Crystal record: Sc5SiSe2S3 (C2/m)

This crystal was modelled from Sc5SiSe5 (C2/m) by replacing 60% of the Se by S in an ordered pattern.

How was it computed?
The geometry is from r2SCAN (VASP, 450 eV cutoff) under symmetry constraints. Values from PBEsol (VASP) and the machine-learned potential MACE-MPA-0 follow a separate relaxation.

Computing times, on virtual CPUs of a shared AMD EPYC server
Method | k-points | One run
r2SCAN (VASP) | 7×7×5 | not given
r2SCAN (GPAW) | 7×7×5 | 34 min on 8 CPUs
PBEsol (VASP) | 7×7×5 | not given
OFR2 (VASP) | 7×7×5 | not given
MACE-MPA-0 | n/a | under 1 s on 1 CPU
One run is the wall time to compute the 11-atom cell from scratch, at fixed geometry with those k-points, plus any analysis of its bands, orbitals and charges, which differs between methods.

The formation energy's elemental references include the S8 molecule. The density of states is a broadened average over interpolated bands, and can be 20% or more from the value at the Fermi level itself.

What does the calculation predict?
Property | Method and value
Formation energy (eV/atom) | r2SCAN gives −1.867, PBEsol gives −1.690, MACE-MPA-0 gives −1.618
Volume per atom (Å³) | r2SCAN gives 20.72, PBEsol gives 19.87, MACE-MPA-0 gives 20.66
Bulk modulus (GPa) | MACE-MPA-0 gives 66
Density of states within 0.4 eV of E_F (states/eV per atom) | r2SCAN gives 0.23, PBEsol gives 0.22

It has no band gap in r2SCAN, and the states at the Fermi level are mainly Sc d.

What is known of its stability?
At 0 K, MACE-MPA-0 finds no imaginary vibration in a supercell of 44 atoms. Its r2SCAN energy of mixing from Sc5SiSe5 and Sc5SiS5 in the C2/m structure is +12 meV/atom.

Where are the atoms?
data_Sc5SiSe2S3
_symmetry_space_group_name_H-M 'C2/m'
_symmetry_Int_Tables_number 12
_cell_length_a 11.853
_cell_length_b 5.362
_cell_length_c 7.51
_cell_angle_alpha 90
_cell_angle_beta 107.26
_cell_angle_gamma 90
loop_
_atom_site_label
_atom_site_fract_x
_atom_site_fract_y
_atom_site_fract_z
Si1 0 0.5 0
Sc1 0 0 0
Sc2 0.6609 0 0.3291
Sc3 0.3403 0 0.1757
S1 0 0.5 0.5
Se1 0.1644 0 0.3407
S2 0.8247 0 0.1527